Relaxed structures: MnFe2Ni5

In MnFe2Ni5, one Mn atom in 4 was replaced by Co or Re. All runs used one cell of 32 atoms, in which the atoms and the lattice relaxed.

MnFe2Ni5 (C2/m), spin-polarized, relaxed in r2SCAN:
{"group": "C2/m", "cell": {"a": 7.795, "b": 3.619, "c": 7.272, "beta": 118.08}, "sites": [["Fe", "4i", 0.006, 0, 0.7362], ["Mn", "2b", 0, 0.5, 0], ["Ni", "2d", 0, 0.5, 0.5], ["Ni", "4i", 0.2447, 0.5, 0.3744], ["Ni", "4i", 0.2476, 0, 0.1275]]}

MnFe2Ni5 (C2/m), spin-polarized, relaxed in PBEsol:
{"group": "C2/m", "cell": {"a": 7.828, "b": 3.523, "c": 7.092, "beta": 117.11}, "sites": [["Fe", "4i", 0.0033, 0, 0.7406], ["Mn", "2b", 0, 0.5, 0], ["Ni", "2d", 0, 0.5, 0.5], ["Ni", "4i", 0.2467, 0.5, 0.374], ["Ni", "4i", 0.2492, 0, 0.1271]]}

Co substituting for Mn in MnFe2Ni5 (C2/m), 1 in 4, spin-polarized, relaxed in r2SCAN:
{"group": "C2/m", "cell": {"a": 14.401, "b": 7.16, "c": 7.84, "beta": 117.52}, "sites": [["Co", "2c", 0, 0, 0.5], ["Fe", "4i", 0.1313, 0.5, 0.9923], ["Fe", "4i", 0.1329, 0, 0.9993], ["Fe", "8j", 0.1276, 0.2392, 0.4948], ["Mn", "2d", 0, 0.5, 0.5], ["Mn", "4g", 0, 0.2523, 0], ["Ni", "4e", 0.25, 0.25, 0], ["Ni", "4i", 0.0618, 0, 0.2442], ["Ni", "4i", 0.0642, 0.5, 0.2508], ["Ni", "4i", 0.1867, 0.5, 0.7432], ["Ni", "4i", 0.1882, 0, 0.749], ["Ni", "4i", 0.2486, 0.5, 0.5004], ["Ni", "8j", 0.0645, 0.2453, 0.7485], ["Ni", "8j", 0.1879, 0.2507, 0.2481]]}

Co substituting for Mn in MnFe2Ni5 (C2/m), 1 in 4, spin-polarized, relaxed in PBEsol:
{"group": "C2/m", "cell": {"a": 14.061, "b": 7.0, "c": 7.848, "beta": 116.7}, "sites": [["Co", "2c", 0, 0, 0.5], ["Fe", "4i", 0.1286, 0.5, 0.9963], ["Fe", "4i", 0.1297, 0, 0.0007], ["Fe", "8j", 0.1264, 0.2439, 0.4977], ["Mn", "2d", 0, 0.5, 0.5], ["Mn", "4g", 0, 0.2505, 0], ["Ni", "4e", 0.25, 0.25, 0], ["Ni", "4i", 0.0624, 0, 0.2488], ["Ni", "4i", 0.0637, 0.5, 0.251], ["Ni", "4i", 0.1864, 0.5, 0.7463], ["Ni", "4i", 0.1869, 0, 0.7483], ["Ni", "4i", 0.2487, 0.5, 0.5], ["Ni", "8j", 0.0634, 0.2472, 0.7493], ["Ni", "8j", 0.1876, 0.2503, 0.2492]]}

Re substituting for Mn in MnFe2Ni5 (C2/m), 1 in 4, spin-polarized, relaxed in r2SCAN:
{"group": "C2/m", "cell": {"a": 14.441, "b": 7.162, "c": 7.89, "beta": 117.35}, "sites": [["Fe", "4i", 0.1315, 0.5, 0.9949], ["Fe", "4i", 0.1333, 0, 0.9994], ["Fe", "8j", 0.13, 0.245, 0.4955], ["Mn", "2d", 0, 0.5, 0.5], ["Mn", "4g", 0, 0.2517, 0], ["Ni", "4e", 0.25, 0.25, 0], ["Ni", "4i", 0.0624, 0, 0.2445], ["Ni", "4i", 0.064, 0.5, 0.2491], ["Ni", "4i", 0.1872, 0.5, 0.7452], ["Ni", "4i", 0.1891, 0, 0.7491], ["Ni", "4i", 0.2491, 0.5, 0.5005], ["Ni", "8j", 0.0655, 0.248, 0.7524], ["Ni", "8j", 0.1873, 0.2504, 0.2467], ["Re", "2c", 0, 0, 0.5]]}

Re substituting for Mn in MnFe2Ni5 (C2/m), 1 in 4, spin-polarized, relaxed in PBEsol:
{"group": "C2/m", "cell": {"a": 14.035, "b": 6.97, "c": 7.913, "beta": 116.37}, "sites": [["Fe", "4i", 0.1275, 0.5, 0.9986], ["Fe", "4i", 0.1288, 0, 0.0001], ["Fe", "8j", 0.1278, 0.2494, 0.4987], ["Mn", "2d", 0, 0.5, 0.5], ["Mn", "4g", 0, 0.2506, 0], ["Ni", "4e", 0.25, 0.25, 0], ["Ni", "4i", 0.0628, 0, 0.248], ["Ni", "4i", 0.0639, 0.5, 0.2507], ["Ni", "4i", 0.187, 0.5, 0.7482], ["Ni", "4i", 0.1884, 0, 0.7498], ["Ni", "4i", 0.2495, 0.5, 0.5], ["Ni", "8j", 0.0635, 0.2503, 0.7515], ["Ni", "8j", 0.1871, 0.2498, 0.2486], ["Re", "2c", 0, 0, 0.5]]}
